Dy4FeCd (F-43m)

The starting structure is that of Ho4NiCd (F-43m), with Ho replaced by Dy, and Ni replaced by Fe.

VASP relaxed the atoms and the lattice in PBE, with PBE PAW potentials (Fe_pv, Cd, Dy_3), a 520 eV cutoff, Gaussian smearing of 0.1 eV and 4×4×4 k-points along the computed cell's own vectors. The spins are collinear and spin–orbit coupling is left out, so no moment has an orbital part. An atom's moment is the part within a sphere round it, so the atoms' moments needn't add up to the cell's. In a test, a search of spin orders like the one below ended with antiparallel spins for three in four known antiferromagnets, and with parallel ones for seven in eight ferromagnets.

Computing times, on virtual CPUs of a shared server
Method | k-points | Work | Runs | Total CPU time
PBE (VASP) | 4×4×4 | 1 cell of 24 atoms, relaxed | 4 | 8.6 h
A total includes any relaxation, mostly from another method's geometry, and further runs for band edges, spin states, other properties or references, whose cells and meshes can differ.

The 4f electrons of Dy are frozen in the core, as in Dy³⁺, so no computed moment includes theirs. By Hund's rules the free ion has 10 μB, from spin and orbit together, and a crystal's field can lower that. The PBE formation energy is against the pure elements, each relaxed by the same method, and has no fitted corrections. In a test on known compounds, such values lay typically 0.05 eV per atom from measured enthalpies, and over 0.18 in one case of ten. It doesn't show whether the crystal is stable against other compounds.

The crystal is cubic, F-43m (No. 216), with a = 13.417 Å. These and the sites are of the conventional cell, and the computed one has 24 atoms.

Element | Site | Position | Spin moment in PBE, without the 4f electrons of Dy (μB)
Fe | 16e | 0.1126, 0.1126, 0.6126 | 0.27
Cd | 16e | 0.1699, 0.1699, 0.1699 | 0.00
Dy | 16e | 0.0951, 0.0951, 0.4049 | −0.04
Dy | 24g | 0.0611, 1/4, 3/4 | −0.02
Dy | 24f | 0, 0, 0.1901 | −0.01

Property | Method and value
Net spin moment of the 24-atom cell, without the 4f electrons of Dy | PBE gives 0.69 μB
Formation energy | PBE gives −0.138 eV/atom
Volume | PBE gives 25.16 Å³ per atom

In PBE the state given has parallel spins, and no gap or one of under 0.1 eV. Its spins started with sizes of 3 μB on Fe. The crystal was first relaxed from a start with parallel spins, and two other patterns of signs were then tried at that geometry. The first state is the one given. The nearest other had no atom with a moment of 0.1 μB or more, with a net moment of 0.00 μB for this cell, and lay within 1 meV per atom of Fe of it, above or below. So small a difference leaves the true order open. The relaxation kept the symmetry of the atoms and their starting spins. Any distortions of under 0.02 Å were then averaged out.